Computed properties of Sc2TeSe (P4/mmm)

Sc2TeSe was derived from ScSe (Fm-3m) by replacing 50% of the Se by Te in an ordered pattern.

r2SCAN: meta-GGA DFT (VASP), gave the structure
HSE06: hybrid DFT (VASP), relaxed for itself
PBEsol: plane-wave DFT (VASP), relaxed for itself
RPA@r2SCAN: random-phase approximation (VASP), at the r2SCAN geometry

Computing times, on virtual CPUs of a shared Intel Xeon server
Method | k-points | One run
r2SCAN (VASP) | 10×10×7 | not given
r2SCAN (GPAW) | 10×10×7 | 2 min on 2 CPUs
PBEsol (VASP) | 10×10×7 | not given
rSCAN (VASP) | 10×10×7 | not given
r2SCAN-L (VASP) | 10×10×7 | not given
HSE12 (VASP) | 8×8×6 | not given
HSE06 (VASP) | 8×8×6 | not given
RPA@r2SCAN (VASP) | n/a | not given
One run is the wall time to compute the 4-atom cell from scratch, at fixed geometry with those k-points, plus any analysis of its bands, orbitals and charges, which differs between methods. HSE12 (VASP) takes its exact exchange from every second k-point along each axis. HSE06 (VASP) takes its exact exchange from every second k-point along each axis. The RPA's time for a cell covers about twenty starts of its program, on the primitive cell and several k-meshes, which count as one run.

The RPA's numerical error is about 5 meV per atom in a crystal with a clear gap and 15 in one without, or at times three times that, so it doesn't resolve smaller differences. HSE06 tends to make a metal's bands too wide and its moments too large, so a GGA is often nearer to measurement. The density of states is a broadened average over interpolated bands, and can be 20% or more from the value at the Fermi level itself.

The crystal is tetragonal (P4/mmm). Its primitive cell in extended XYZ format, in Å:
4
Lattice="2.8509 -2.8509 0 2.8509 2.8509 0 0 0 5.7007" pbc="T T T"
Sc 0 0 0
Sc 2.851 0 2.85
Te 0 0 2.85
Se 2.851 0 0

At 0 K, PBEsol finds it unstable, with imaginary vibration at the zone centre (down to 57i cm⁻¹).

Formation energy (eV/atom): r2SCAN gives −1.476, HSE06 gives −1.416, PBEsol gives −1.346, RPA@r2SCAN gives −1.419
Volume per atom (Å³): r2SCAN gives 23.17, HSE06 gives 22.76, PBEsol gives 22.24
Bulk modulus (GPa): r2SCAN gives 75, PBEsol gives 79
Density of states at E_F (states/eV per atom): r2SCAN gives 0.70, HSE06 gives 0.49, PBEsol gives 0.67
Shear modulus (GPa): r2SCAN gives 36, PBEsol gives 35
Debye temperature from elasticity (K): r2SCAN gives 304, PBEsol gives 296
Highest phonon at Γ (cm⁻¹): PBEsol gives 260

It has no band gap in r2SCAN, and the states at the Fermi level are mainly Sc d. It has none in HSE12 or HSE06 either.